Relaxed structures: TaWGe2Si2

Films of TaWGe2Si2 with (010) faces were cut to different thicknesses. Each has the bulk's composition, and bare surfaces. Indices refer to the conventional cell of the ordered crystal (Amm2). The in-plane lattice was held at the bulk's, and all atoms relaxed.

The (010) surface of TaWGe2Si2 (Amm2), 4.6 Å film, relaxed in PBEsol (VASP):
12
Lattice="8.1287 0 0 0 4.645 0 0 0 15.3246" pbc="T T F"
Ge 6.628 0 6.122
Ge 5.383 2.322 6.324
Si 1.574 0 6.381
Ta 0.049 2.322 6.627
Si 2.666 2.322 6.585
W 4.022 0 7.007
W 8.087 0 8.317
Ta 4.113 2.322 8.697
Si 6.73 2.322 8.74
Si 5.638 0 8.944
Ge 1.319 2.322 9.001
Ge 2.564 0 9.203

The (010) surface of TaWGe2Si2 (Amm2), 7.0 Å film, relaxed in PBEsol (VASP):
18
Lattice="8.1287 0 0 0 4.645 0 0 0 17.6492" pbc="T T F"
Ge 5.226 2.322 6.207
Ge 6.854 0 6.375
Si 2.725 2.322 6.495
Si 1.379 0 6.584
Ta 0.04 2.322 6.567
W 4.032 0 6.716
Ge 2.715 0 8.825
Si 5.454 0 8.825
W 8.116 0 8.825
Ge 1.344 2.322 8.825
Ta 4.132 2.322 8.825
Si 6.822 2.322 8.825
W 4.032 0 10.934
Si 1.379 0 11.065
Ta 0.04 2.322 11.082
Si 2.725 2.322 11.154
Ge 6.854 0 11.275
Ge 5.226 2.322 11.443

The (010) surface of TaWGe2Si2 (Amm2), 9.3 Å film, relaxed in PBEsol (VASP):
24
Lattice="8.1287 0 0 0 4.645 0 0 0 19.9739" pbc="T T F"
Ge 5.24 2.322 6.245
Ge 6.854 0 6.351
Ta 0.057 2.322 6.498
Si 2.717 2.322 6.498
Si 1.389 0 6.608
W 3.996 0 6.705
Si 6.806 2.322 8.724
Si 5.436 0 8.771
Ge 1.343 2.322 8.813
Ta 4.101 2.322 8.815
Ge 2.716 0 8.887
W 8.115 0 8.857
W 4.051 0 11.117
Ge 6.78 0 11.087
Si 1.372 0 11.203
Ta 0.037 2.322 11.159
Si 2.742 2.322 11.25
Ge 5.407 2.322 11.161
W 8.061 0 13.269
Si 5.454 0 13.365
Ta 4.122 2.322 13.476
Si 6.782 2.322 13.476
Ge 2.79 0 13.622
Ge 1.175 2.322 13.729
